Computed properties of W2ZnC (R-3m)

This crystal was derived from Cr2ZnC (R-3m) by replacing Cr by W.

Structure relaxed by r2SCAN in our DFT code. Also run on that structure: the hybrid HSE06 (our DFT code) and RPA@r2SCAN (VASP). Relaxed separately: PBEsol (our DFT code).

Computing times, on virtual CPUs of a shared Intel Xeon server
Method | k-points | One run
r2SCAN (our DFT code) | 16×16×16 | 4.8 min on 1 CPU
r2SCAN (VASP) | 16×16×16 | not given
PBEsol (our DFT code) | 16×16×16 | 2.4 min on 2 CPUs
mBEEF (VASP) | 16×16×16 | not given
r2SCAN (our DFT code, second run) | 16×16×16 | 93 s on 2 CPUs
HSE06 (our DFT code) | 13×13×13 | 3.4 min on 8 CPUs
RPA@r2SCAN (VASP) | n/a | not given
One run is the wall time to compute the 4-atom cell from scratch, at fixed geometry with those k-points, plus any analysis of its bands, orbitals and charges, which differs between methods. The RPA's time for a cell covers about twenty starts of its program, on the primitive cell and several k-meshes, which count as one run.

The formation energy's elemental references include diamond-cubic C. The RPA's numerical error is about 5 meV per atom in a crystal with a clear gap and 15 in one without, or at times three times that, so it doesn't resolve smaller differences. The Fermi velocity is from interpolated bands, which at times puts it 10 to 20% too low. HSE06 tends to make a metal's bands too wide and its moments too large, so a GGA is often nearer to measurement. The density of states is a broadened average over interpolated bands, and can be 20% or more from the value at the Fermi level itself.

The crystal is trigonal (R-3m). Its primitive cell in fractional coordinates:
a, b, c = 2.903, 2.903, 7.318 Å; α, β, γ = 101.44°, 101.44°, 60°
C 0.5 0.5 0.5
W 0.2281 0.2281 0.6842
W 0.7719 0.7719 0.3158
Zn 0 0 0

Property | r2SCAN | HSE06 | PBEsol | RPA@r2SCAN
Formation energy (eV/atom) | 0.202 | n/a | 0.155 | 0.191
Volume per atom (Å³) | 13.00 | n/a | 12.84 | n/a
Density of states at E_F (states/eV per atom) | 0.43 | 0.31 | 0.48 | n/a
Mean Fermi velocity (10⁵ m/s) | 4.2 | 4.3 | 4.2 | n/a

It has no band gap in r2SCAN, and the states at the Fermi level are mainly W d. It has none in HSE06 either.

At 0 K, the machine-learned potential SevenNet-0 finds it unstable, with imaginary vibration in a supercell of 16 atoms (down to 76i cm⁻¹). In r2SCAN it is unstable against its elements.